Relaxed structures: Pd4In3

In Pd4In3, one In atom in 12 was replaced by Al, Zn or Ag. All runs used one cell of 28 atoms, in which the atoms and the lattice relaxed.

Pd4In3 (R-3), relaxed in HSEsol:
{"group": "R-3", "cell": {"a": 12.06, "c": 5.54}, "sites": [["In", "18f", 0.0448, 0.8211, 0.7], ["Pd", "3a", 0, 0, 0], ["Pd", "3b", 0, 0, 0.5], ["Pd", "18f", 0.0488, 0.7959, 0.1896]]}

Al substituting for In in Pd4In3 (R-3), 1 in 12, relaxed in r2SCAN:
28
Lattice="6.2793 -3.3835 3.8827 -6.0864 -3.4439 3.5148 -0.1481 -6.8981 -3.7649" pbc="T T T"
Pd 0.161 -6.873 -1.071
In -2.462 -7.316 -0.003
In 1.635 -8.723 0.244
In 0.781 -4.533 0.184
Pd -1.019 -9.449 0.687
Pd -1.923 -4.75 0.741
Pd 2.8 -6.326 0.811
Pd -5.076 -7.93 0.906
Pd 3.239 -10.874 1.089
Pd 1.951 -1.852 1.125
In -0.798 -2.281 1.606
Al -3.516 -9.802 1.66
In 4.558 -8.5 1.702
Pd 0.006 -6.847 1.759
In -4.534 -5.294 1.908
In 0.789 -11.483 2.04
In 3.692 -3.849 2.087
Pd -1.903 -11.596 2.482
Pd -2.807 -7.354 2.717
Pd 5.232 -6.065 2.69
Pd 1.052 -4.211 2.89
Pd -3.349 -2.943 2.87
Pd 1.904 -8.967 2.993
In -0.782 -9.167 3.409
In -1.551 -5.009 3.434
In 2.571 -6.377 3.584
Pd 6.145 -3.426 3.827
Pd 0.087 -6.88 4.551

Al substituting for In in Pd4In3 (R-3), 1 in 12, relaxed in PBEsol:
28
Lattice="6.2551 -3.3532 3.8696 -6.0484 -3.4203 3.473 -0.1606 -6.8518 -3.7444" pbc="T T T"
Pd 0.144 -6.817 -1.07
In -2.456 -7.266 -0.026
In 1.613 -8.657 0.241
In 0.778 -4.497 0.188
Pd -1.027 -9.389 0.67
Pd -1.907 -4.725 0.721
Pd 2.786 -6.284 0.826
Pd -5.054 -7.866 0.877
Pd 3.225 -10.782 1.077
Pd 1.938 -1.836 1.125
Al -3.502 -9.733 1.634
In -0.792 -2.267 1.592
In 4.534 -8.428 1.694
Pd 0.003 -6.803 1.743
In -4.502 -5.26 1.882
In 0.78 -11.393 2.018
In 3.67 -3.823 2.069
Pd -1.902 -11.526 2.451
Pd -2.786 -7.313 2.681
Pd 5.214 -6.008 2.685
Pd -3.328 -2.92 2.824
Pd 1.051 -4.184 2.883
Pd 1.902 -8.884 2.972
In -0.77 -9.107 3.378
In -1.539 -4.981 3.398
In 2.574 -6.32 3.582
Pd 6.131 -3.393 3.814
Pd 0.098 -6.832 4.515

Al substituting for In in Pd4In3 (R-3), 1 in 12, relaxed in HSE06:
28
Lattice="6.2633 -3.4026 3.8629 -6.0915 -3.4501 3.5416 -0.1264 -6.9193 -3.7647" pbc="T T T"
Pd 0.179 -6.901 -1.065
In -2.442 -7.329 0.016
In 1.646 -8.758 0.245
In 0.783 -4.553 0.179
Pd -1.011 -9.47 0.704
Pd 2.803 -6.347 0.771
Pd -1.921 -4.752 0.765
Pd -5.064 -7.956 0.931
Pd 3.241 -10.925 1.088
Pd 1.945 -1.879 1.114
In -0.801 -2.283 1.613
Al -3.525 -9.846 1.66
In 4.56 -8.54 1.685
Pd 0.02 -6.869 1.769
In -4.541 -5.302 1.927
In 0.795 -11.524 2.044
In 3.695 -3.865 2.089
Pd -1.896 -11.619 2.49
Pd -2.803 -7.364 2.733
Pd 5.219 -6.101 2.681
Pd 1.041 -4.22 2.882
Pd -3.355 -2.952 2.888
Pd 1.9 -9.014 2.993
In -0.782 -9.186 3.426
In -1.553 -5.022 3.451
In 2.548 -6.409 3.553
Pd 6.118 -3.445 3.808
Pd 0.077 -6.895 4.562

Zn substituting for In in Pd4In3 (R-3), 1 in 12, relaxed in r2SCAN:
28
Lattice="6.3324 -3.3431 3.9365 -6.0796 -3.4313 3.4444 -0.2031 -6.869 -3.7782" pbc="T T T"
Pd 0.032 -6.841 -1.089
In -2.543 -7.322 -0.059
In 1.612 -8.644 0.196
In 0.801 -4.54 0.171
Pd -1.008 -9.401 0.649
Pd -1.899 -4.793 0.712
Pd -5.137 -7.85 0.819
Pd 2.811 -6.29 0.946
Pd 3.254 -10.763 1.071
Pd 1.938 -1.853 1.138
Zn -3.554 -9.742 1.63
In -0.793 -2.289 1.591
In 4.567 -8.413 1.734
Pd -0.006 -6.828 1.738
In -4.531 -5.274 1.844
In 0.788 -11.399 2.017
In 3.717 -3.815 2.087
Pd -1.913 -11.557 2.455
Pd -2.794 -7.306 2.672
Pd 5.287 -5.99 2.751
Pd -3.333 -2.934 2.781
Pd 1.093 -4.225 2.892
Pd 1.926 -8.851 2.957
In -0.781 -9.121 3.38
In -1.543 -4.966 3.42
In 2.667 -6.319 3.694
Pd 6.214 -3.379 3.865
Pd 0.133 -6.826 4.512

Zn substituting for In in Pd4In3 (R-3), 1 in 12, relaxed in PBEsol:
28
Lattice="6.3815 -3.2663 3.958 -6.0482 -3.3651 3.3262 -0.2515 -6.801 -3.8" pbc="T T T"
Pd -0.009 -6.756 -1.123
In -2.581 -7.23 -0.171
In 1.589 -8.52 0.158
In 0.809 -4.487 0.161
Pd -1.034 -9.272 0.562
Pd -1.886 -4.754 0.634
Pd -5.141 -7.735 0.701
Pd 3.275 -10.57 0.999
Pd 2.821 -6.215 0.967
Pd 1.952 -1.803 1.151
Zn -3.545 -9.603 1.534
In -0.776 -2.254 1.543
In 4.598 -8.268 1.715
Pd 0.006 -6.727 1.685
In -4.506 -5.195 1.753
In 0.804 -11.217 1.937
In 3.717 -3.756 2.048
Pd -1.903 -11.42 2.339
Pd -2.769 -7.208 2.545
Pd 5.329 -5.861 2.738
Pd -3.307 -2.874 2.701
Pd 1.963 -8.663 2.895
Pd 1.121 -4.162 2.878
In -0.743 -8.976 3.273
In -1.512 -4.887 3.331
In 2.74 -6.189 3.704
Pd 6.286 -3.3 3.894
Pd 0.189 -6.701 4.443

Zn substituting for In in Pd4In3 (R-3), 1 in 12, relaxed in HSE06:
28
Lattice="6.2925 -3.3733 3.9095 -6.0824 -3.4517 3.4961 -0.1734 -6.8955 -3.768" pbc="T T T"
Pd 0.038 -6.88 -1.067
In -2.522 -7.355 -0.012
In 1.624 -8.69 0.201
In 0.799 -4.566 0.166
Pd -0.985 -9.446 0.685
Pd -1.894 -4.806 0.747
Pd -5.135 -7.873 0.862
Pd 2.804 -6.32 0.926
Pd 3.247 -10.836 1.083
Pd 1.922 -1.895 1.121
In -0.799 -2.3 1.608
Zn -3.562 -9.8 1.656
In 4.547 -8.471 1.733
Pd -0.001 -6.863 1.763
In -4.532 -5.295 1.879
In 0.785 -11.463 2.033
In 3.707 -3.84 2.092
Pd -1.903 -11.611 2.504
Pd -2.794 -7.335 2.719
Pd 5.256 -6.04 2.747
Pd -3.336 -2.952 2.794
Pd 1.073 -4.245 2.885
Pd 1.905 -8.923 2.963
In -0.793 -9.167 3.419
In -1.557 -4.99 3.456
In 2.622 -6.37 3.672
Pd 6.17 -3.409 3.843
Pd 0.103 -6.862 4.54

Ag substituting for In in Pd4In3 (R-3), 1 in 12, relaxed in r2SCAN:
28
Lattice="6.4632 -3.2764 3.9866 -6.1154 -3.3571 3.3448 -0.2451 -6.8472 -3.8641" pbc="T T T"
Pd -0.168 -6.819 -1.093
In -2.708 -7.335 -0.173
In 1.657 -8.518 0.049
In 0.859 -4.547 0.108
Pd -0.939 -9.291 0.542
Pd -5.344 -7.643 0.63
Pd -1.879 -4.832 0.63
Pd 3.391 -10.592 0.92
Pd 2.889 -6.244 1.026
Pd 1.926 -1.932 1.099
Ag -3.613 -9.638 1.505
In -0.771 -2.281 1.557
Pd 0.051 -6.744 1.708
In -4.567 -5.217 1.718
In 4.632 -8.286 1.763
In 0.882 -11.23 1.877
In 3.746 -3.773 2.035
Pd -1.8 -11.539 2.384
Pd -2.74 -7.145 2.565
Pd -3.31 -2.893 2.555
Pd 1.992 -8.687 2.827
Pd 5.377 -5.832 2.8
Pd 1.139 -4.202 2.889
In -0.751 -8.996 3.279
In -1.531 -4.838 3.394
In 2.785 -6.227 3.741
Pd 0.19 -6.694 4.497
Pd 0.34 -6.65 7.31

Ag substituting for In in Pd4In3 (R-3), 1 in 12, relaxed in PBEsol:
28
Lattice="6.3041 -3.3445 3.7704 -6.046 -3.2419 3.4472 -0.0406 -6.9004 -3.9029" pbc="T T T"
Pd -0.026 -6.84 -1.179
In 1.786 -8.57 -0.119
In -2.518 -7.322 -0.128
In 0.889 -4.55 0.039
Pd -0.751 -9.304 0.47
Pd -5.181 -7.598 0.673
Pd -1.807 -4.79 0.664
Pd 3.482 -10.653 0.779
Pd 2.883 -6.281 0.87
Pd 1.91 -1.966 0.998
Ag -3.436 -9.59 1.471
In -0.764 -2.265 1.547
In 4.598 -8.335 1.606
Pd 0.094 -6.753 1.612
In 0.994 -11.265 1.723
In -4.434 -5.16 1.73
In 3.72 -3.824 1.946
Pd -1.644 -11.502 2.342
Pd 1.999 -8.74 2.648
Pd -2.655 -7.096 2.595
Pd 5.341 -5.917 2.591
Pd -3.283 -2.827 2.585
Pd 1.092 -4.194 2.797
In -0.708 -8.989 3.188
In -1.533 -4.782 3.405
In 2.723 -6.244 3.562
Pd 0.17 -6.683 4.375
Pd 0.253 -6.616 7.176

Ag substituting for In in Pd4In3 (R-3), 1 in 12, relaxed in HSEsol:
28
Lattice="6.304 -3.3039 3.8448 -6.0357 -3.3046 3.4073 -0.1356 -6.8345 -3.8366" pbc="T T T"
Pd -0.111 -6.8 -1.098
In -2.594 -7.302 -0.112
In 1.697 -8.509 -0.02
In 0.86 -4.533 0.073
Pd -0.842 -9.263 0.553
Pd -5.231 -7.587 0.674
Pd -1.831 -4.793 0.673
Pd 3.396 -10.585 0.869
Pd 2.848 -6.234 0.948
Pd 1.889 -1.964 1.033
Ag -3.515 -9.589 1.511
In -0.766 -2.272 1.568
In 4.552 -8.278 1.694
Pd 0.064 -6.725 1.678
In -4.463 -5.177 1.739
In 0.911 -11.206 1.813
In 3.693 -3.788 1.985
Pd -1.72 -11.483 2.404
Pd -2.678 -7.108 2.599
Pd -3.278 -2.855 2.557
Pd 1.954 -8.694 2.734
Pd 5.297 -5.86 2.702
Pd 1.087 -4.186 2.825
In -0.74 -8.967 3.26
In -1.538 -4.801 3.409
In 2.699 -6.224 3.628
Pd 0.157 -6.672 4.437
Pd 0.263 -6.633 7.225

Ag substituting for In in Pd4In3 (R-3), 1 in 12, relaxed in HSE06:
28
Lattice="6.3504 -3.3557 3.8827 -6.1011 -3.3641 3.4686 -0.133 -6.9177 -3.8597" pbc="T T T"
Pd -0.119 -6.895 -1.087
In -2.616 -7.401 -0.079
In 1.704 -8.623 0.005
In 0.863 -4.604 0.09
Pd -0.857 -9.399 0.585
Pd -5.28 -7.679 0.721
Pd -1.857 -4.854 0.694
Pd 3.412 -10.734 0.903
Pd 2.878 -6.322 0.963
Pd 1.901 -2.009 1.053
Ag -3.564 -9.731 1.552
In -0.777 -2.304 1.59
In 4.592 -8.399 1.719
Pd 0.056 -6.821 1.718
In -4.519 -5.245 1.794
In 0.909 -11.37 1.87
In 3.725 -3.842 2.016
Pd -1.748 -11.645 2.464
Pd -3.304 -2.9 2.588
Pd -2.726 -7.213 2.657
Pd 5.327 -5.949 2.738
Pd 1.963 -8.829 2.785
Pd 1.093 -4.247 2.872
In -0.761 -9.091 3.319
In -1.563 -4.881 3.458
In 2.701 -6.323 3.668
Pd 0.14 -6.772 4.508
Pd 0.246 -6.745 7.325
